Relaxed structures: CrRu3

Films of CrRu3 with (100) faces were cut to different thicknesses. Each has the bulk's composition, and bare surfaces. Indices refer to the conventional cell of the ordered crystal (Imm2). On the hexagonal axes of the simpler crystal in which Cr and Ru aren't told apart, (100) is of the type {11-20}. The in-plane lattice was held at the bulk's, and all atoms relaxed.

The (100) surface of CrRu3 (Imm2), 4.0 Å film, relaxed in r2SCAN (doubtful: a missing or small moment may come from starting with too little spin, or none):
12
Lattice="8.4224 0 0 0 4.6188 0 0 0 15.6682" pbc="T T F"
Ru 0 2.37 6.59
Ru 2.054 3.733 6.588
Ru 6.368 3.733 6.588
Cr 4.211 2.463 6.813
Ru 4.211 0.103 7.834
Ru 2.082 1.412 7.834
Ru 6.34 1.412 7.834
Cr 0 4.586 7.834
Cr 4.211 2.463 8.855
Ru 0 2.37 9.078
Ru 2.054 3.733 9.08
Ru 6.368 3.733 9.08

The (100) surface of CrRu3 (Imm2), 4.0 Å film, relaxed in PBEsol:
12
Lattice="8.3937 0 0 0 4.5991 0 0 0 15.6682" pbc="T T F"
Ru 0 2.346 6.598
Ru 2.044 3.728 6.593
Ru 6.35 3.728 6.593
Cr 4.197 2.437 6.8
Ru 4.197 0.077 7.834
Ru 2.092 1.419 7.834
Ru 6.302 1.419 7.834
Cr 0 4.577 7.834
Cr 4.197 2.437 8.868
Ru 0 2.346 9.07
Ru 2.044 3.728 9.075
Ru 6.35 3.728 9.075

The (100) surface of CrRu3 (Imm2), 5.3 Å film, relaxed in r2SCAN (doubtful: a missing or small moment may come from starting with too little spin, or none):
16
Lattice="8.4224 0 0 0 4.6188 0 0 0 17.0022" pbc="T T F"
Ru 0 2.406 6.586
Ru 2.061 3.723 6.609
Ru 6.361 3.723 6.609
Cr 4.211 2.455 6.829
Ru 4.211 0.033 7.821
Ru 2.122 1.437 7.791
Ru 6.301 1.437 7.791
Cr 0 0.033 7.88
Cr 4.211 2.342 9.122
Ru 0 2.343 9.182
Ru 2.089 3.747 9.211
Ru 6.333 3.747 9.211
Cr 0 0.146 10.174
Ru 4.211 0.097 10.417
Ru 2.15 1.413 10.393
Ru 6.272 1.413 10.393

The (100) surface of CrRu3 (Imm2), 5.3 Å film, relaxed in PBEsol:
16
Lattice="8.3937 0 0 0 4.5991 0 0 0 17.0022" pbc="T T F"
Ru 0 2.359 6.598
Ru 2.042 3.722 6.617
Ru 6.352 3.722 6.617
Cr 4.197 2.432 6.818
Ru 4.197 0.021 7.822
Ru 2.123 1.446 7.798
Ru 6.271 1.446 7.798
Cr 0 0.034 7.874
Cr 4.197 2.334 9.128
Ru 0 2.32 9.18
Ru 2.074 3.746 9.204
Ru 6.319 3.746 9.204
Cr 0 0.133 10.184
Ru 4.197 0.059 10.404
Ru 2.155 1.422 10.385
Ru 6.238 1.422 10.385

The (100) surface of CrRu3 (Imm2), 6.7 Å film, spin-polarized, relaxed in r2SCAN (doubtful):
20
Lattice="8.4224 0 0 0 4.6188 0 0 0 18.3363" pbc="T T F"
Cr 4.211 2.324 6.347
Ru 0 2.267 6.51
Ru 2.08 3.812 6.548
Ru 6.343 3.812 6.548
Cr 0 4.593 7.742
Ru 4.211 0.031 7.822
Ru 2.114 1.505 7.806
Ru 6.309 1.505 7.806
Ru 0 2.282 9.168
Cr 4.211 2.318 9.168
Ru 2.082 3.839 9.168
Ru 6.34 3.839 9.168
Ru 4.211 0.031 10.514
Ru 2.114 1.505 10.531
Ru 6.309 1.505 10.531
Cr 0 4.593 10.595
Ru 0 2.267 11.826
Ru 2.08 3.812 11.789
Ru 6.343 3.812 11.789
Cr 4.211 2.324 11.989

The (100) surface of CrRu3 (Imm2), 6.7 Å film, spin-polarized, relaxed in PBEsol (doubtful):
20
Lattice="8.3937 0 0 0 4.5991 0 0 0 18.3363" pbc="T T F"
Ru 0 2.151 6.572
Ru 1.942 3.811 6.59
Ru 6.451 3.811 6.59
Cr 4.197 2.399 6.753
Ru 4.197 0.003 7.807
Ru 2.139 1.509 7.813
Ru 6.255 1.509 7.813
Cr 0 4.593 7.82
Ru 0 2.235 9.168
Cr 4.197 2.327 9.168
Ru 2.032 3.808 9.168
Ru 6.361 3.808 9.168
Ru 4.197 0.003 10.529
Ru 2.139 1.509 10.523
Ru 6.255 1.509 10.523
Cr 0 4.593 10.516
Cr 4.197 2.399 11.583
Ru 1.942 3.811 11.746
Ru 6.451 3.811 11.746
Ru 0 2.151 11.764

The (100) surface of CrRu3 (Imm2), 8.0 Å film, relaxed in r2SCAN (doubtful: a missing or small moment may come from starting with too little spin, or none):
24
Lattice="8.4224 0 0 0 4.6188 0 0 0 19.6704" pbc="T T F"
Ru 0 2.069 6.531
Ru 1.893 3.848 6.57
Ru 6.53 3.848 6.57
Cr 4.211 2.401 6.882
Ru 4.211 0.004 7.791
Ru 2.15 1.543 7.8
Ru 6.272 1.543 7.8
Cr 0 4.578 7.768
Cr 4.211 2.343 9.142
Ru 2.047 3.842 9.145
Ru 6.376 3.842 9.145
Ru 0 2.247 9.176
Cr 0 0.034 10.528
Ru 2.165 1.532 10.525
Ru 6.258 1.532 10.525
Ru 4.211 4.557 10.494
Ru 0 2.313 11.88
Cr 4.211 2.269 11.902
Ru 2.061 3.852 11.87
Ru 6.361 3.852 11.87
Cr 0 0.092 12.788
Ru 2.319 1.539 13.1
Ru 6.104 1.539 13.1
Ru 4.211 4.379 13.139

The (100) surface of CrRu3 (Imm2), 8.0 Å film, relaxed in PBEsol:
24
Lattice="8.3937 0 0 0 4.5991 0 0 0 19.6704" pbc="T T F"
Ru 0 2.137 6.561
Ru 1.939 3.809 6.585
Ru 6.454 3.809 6.585
Cr 4.197 2.386 6.86
Ru 4.197 0.001 7.802
Ru 2.128 1.515 7.82
Ru 6.265 1.515 7.82
Cr 0 4.57 7.799
Cr 4.197 2.332 9.137
Ru 0 2.257 9.182
Ru 2.047 3.819 9.153
Ru 6.347 3.819 9.153
Cr 0 0.032 10.534
Ru 2.15 1.52 10.517
Ru 6.244 1.52 10.517
Ru 4.197 4.556 10.488
Ru 0 2.3 11.868
Cr 4.197 2.271 11.871
Ru 2.068 3.815 11.85
Ru 6.325 3.815 11.85
Cr 0 0.086 12.81
Ru 2.257 1.509 13.086
Ru 6.136 1.509 13.086
Ru 4.197 4.437 13.109
